Relaxed structures: Ni3Al2Sb2

Films of Ni3Al2Sb2 with (010) faces were cut to different thicknesses. Each has the bulk's composition, and bare surfaces. Indices refer to the conventional cell of the ordered crystal (Cm). The in-plane lattice was held at the bulk's, and all atoms relaxed.

The (010) surface of Ni3Al2Sb2 (Cm), 3.9 Å film, relaxed in PBE (Quantum ESPRESSO):
14
Lattice="11.5021 -0.0029 0 -0.8761 5.0253 0 0 0 14.9699" pbc="T T F"
Sb 10.17 1.309 5.989
Sb 3.842 0.723 6.45
Ni 7.742 2.013 6.673
Ni 2.837 3.147 6.707
Al 0.231 3.415 6.716
Al 7.055 4.291 6.652
Ni 5.315 2.679 7.092
Ni 0.002 0.168 7.877
Ni 9.026 0.633 8.263
Al 6.42 0.901 8.254
Al 1.742 1.78 8.318
Ni 1.553 4.527 8.297
Sb 9.155 3.234 8.519
Sb 3.981 3.823 8.981

The (010) surface of Ni3Al2Sb2 (Cm), 5.9 Å film, relaxed in PBE (Quantum ESPRESSO):
21
Lattice="11.5021 -0.0029 0 -0.8761 5.0253 0 0 0 16.9398" pbc="T T F"
Sb 3.478 0.765 6.178
Sb 10.433 1.192 6.252
Ni 7.788 1.908 6.621
Ni 5.417 2.37 6.593
Ni 2.693 3.145 6.608
Al 6.898 4.397 6.629
Al 0.21 3.606 6.923
Ni 0.04 0.162 8.47
Ni 8.983 0.654 8.47
Al 6.435 1.259 8.47
Al 1.812 1.812 8.47
Sb 8.993 3.256 8.47
Sb 4.355 3.728 8.47
Ni 1.807 4.586 8.47
Al 0.21 3.606 10.017
Ni 7.788 1.908 10.319
Ni 5.417 2.37 10.347
Ni 2.693 3.145 10.332
Al 6.898 4.397 10.311
Sb 10.433 1.192 10.688
Sb 3.478 0.765 10.762

The (010) surface of Ni3Al2Sb2 (Cm), 7.9 Å film, relaxed in PBE (Quantum ESPRESSO):
28
Lattice="11.5021 -0.0029 0 -0.8761 5.0253 0 0 0 18.9098" pbc="T T F"
Sb 3.454 0.771 6.22
Sb 10.411 1.171 6.303
Ni 5.436 2.306 6.642
Ni 2.671 3.146 6.576
Ni 7.779 1.861 6.663
Al 6.805 4.397 6.709
Al 0.218 3.577 6.85
Ni 0.05 0.084 8.394
Al 1.754 1.828 8.431
Sb 8.961 3.269 8.412
Sb 4.381 3.763 8.402
Ni 8.932 0.621 8.55
Ni 1.755 4.527 8.457
Al 6.463 1.323 8.637
Al 0.274 3.837 10.273
Ni 2.743 3.135 10.36
Sb 3.648 0.758 10.498
Sb 10.57 1.249 10.508
Ni 7.944 2.013 10.452
Ni 5.363 2.595 10.516
Al 7.067 4.339 10.479
Al 6.407 1.063 12.06
Al 1.492 1.886 12.2
Ni 1.589 4.375 12.247
Ni 8.86 0.632 12.334
Ni -0.753 4.82 12.268
Sb 4.222 3.685 12.606
Sb 8.767 3.282 12.69

The (010) surface of Ni3Al2Sb2 (Cm), 9.8 Å film, relaxed in PBE (Quantum ESPRESSO):
35
Lattice="11.5021 -0.0029 0 -0.8761 5.0253 0 0 0 20.8797" pbc="T T F"
Sb 3.428 0.744 6.24
Sb 10.385 1.12 6.236
Ni 7.755 1.889 6.604
Ni 5.405 2.316 6.621
Ni 2.653 3.118 6.618
Al 6.821 4.391 6.665
Al 0.18 3.513 6.86
Ni 0.061 0.072 8.38
Sb 8.947 3.267 8.409
Sb 4.367 3.758 8.421
Ni 8.943 0.636 8.482
Al 1.725 1.83 8.481
Ni 1.709 4.494 8.492
Al 6.479 1.287 8.558
Sb 3.633 0.781 10.44
Sb 10.653 1.299 10.44
Ni 7.927 1.942 10.44
Ni 5.426 2.524 10.44
Ni 2.705 3.139 10.44
Al 0.24 3.914 10.44
Al 7.03 4.399 10.44
Al 6.479 1.287 12.322
Ni 8.943 0.636 12.397
Al 1.725 1.83 12.398
Ni 1.709 4.494 12.388
Ni 0.061 0.072 12.5
Sb 8.947 3.267 12.471
Sb 4.367 3.758 12.459
Al 0.18 3.513 14.02
Al 6.821 4.391 14.215
Ni 7.755 1.889 14.276
Ni 5.405 2.316 14.258
Ni 2.653 3.118 14.261
Sb 3.428 0.744 14.639
Sb 10.385 1.12 14.644
